Bi3InSb2Te9 (Cm)

The starting structure is that of Sb2Te3 (R-3m), with 1/2 of the Sb replaced by Bi and 1/6 of the Sb replaced by In in one ordered arrangement.

Method
r2SCAN+D3(BJ): meta-GGA DFT (our DFT code), gave the structure
HSE06+D3(BJ): hybrid DFT (our DFT code), at the r2SCAN+D3(BJ) geometry
rVV10: plane-wave DFT (our DFT code), relaxed for itself

Computing times, on virtual CPUs of a shared AMD EPYC server
Method | k-points | One run
r2SCAN+D3(BJ) (our DFT code) | 5×5×5 | 3.2 min on 4 CPUs
r2SCAN+D3(BJ) (VASP) | 5×5×5 | not given
rVV10 (our DFT code) | 5×5×5 | 2.7 min on 2 CPUs
OFR2 (VASP) | 5×5×5 | not given
r2SCAN+D3(BJ)+SOC (our DFT code) | 5×5×5 | 3.3 min on 8 CPUs
HSEsol+SOC (our DFT code) | 3×3×3 | 4 min on 16 CPUs
HSE06+D3(BJ) (our DFT code) | 4×4×4 | 2.4 min on 8 CPUs
One run is the wall time to compute the 15-atom cell from scratch, at fixed geometry with those k-points, plus any analysis of its bands, orbitals and charges, which differs between methods. Semilocal runs correct the energies, forces and stresses of HSE06+D3(BJ) (our DFT code) for a coarse k-mesh, and a single run's time leaves them out.

Spin-orbit coupling is left out of the properties listed below, though the crystal holds Bi, Sb and Te. The HSE06+D3(BJ) k-mesh is coarse, which can put its gap about 0.05 eV off.

Structure
The crystal is monoclinic (Cm). Its primitive cell in extended XYZ format, in Å:
15
Lattice="0 -4.3319 0 -10.4536 2.1659 -0.0684 -1.353 2.1659 -11.152" pbc="T T T"
In -9.087 2.166 -5.201
Sb -2.266 0 -2.283
Sb -8.573 0 -1.535
Te -7.15 -2.166 -2.968
Te -3.767 -2.166 -0.918
Te -10.438 2.166 -0.108
Te -7.666 0 -6.565
Te -4.301 0 -4.432
Te -10.827 0 -3.855
Te -7.93 2.166 -10.497
Te -4.793 2.166 -8.247
Te -11.322 2.166 -7.455
Bi -2.774 -2.166 -5.944
Bi -3.167 0 -9.686
Bi -9.494 0 -8.987

Properties
Method | Band gap (eV) | Formation energy (eV/atom) | Volume per atom (Å³) | Harmonic-mean electron mass (m_e)
r2SCAN+D3(BJ) | 0.34 | −0.240 | 33.64 | 0.404
HSE06+D3(BJ) | 0.54 | n/a | n/a | 0.393
rVV10 | 0.10 | −0.189 | 34.90 | n/a

In r2SCAN+D3(BJ) the gap is indirect; the valence edge is mainly Te p; the conduction edge is mainly Te p and In s.

Stability
At 0 K, the machine-learned potential SevenNet-0+D3(BJ) finds no imaginary vibration in a supercell of 60 atoms.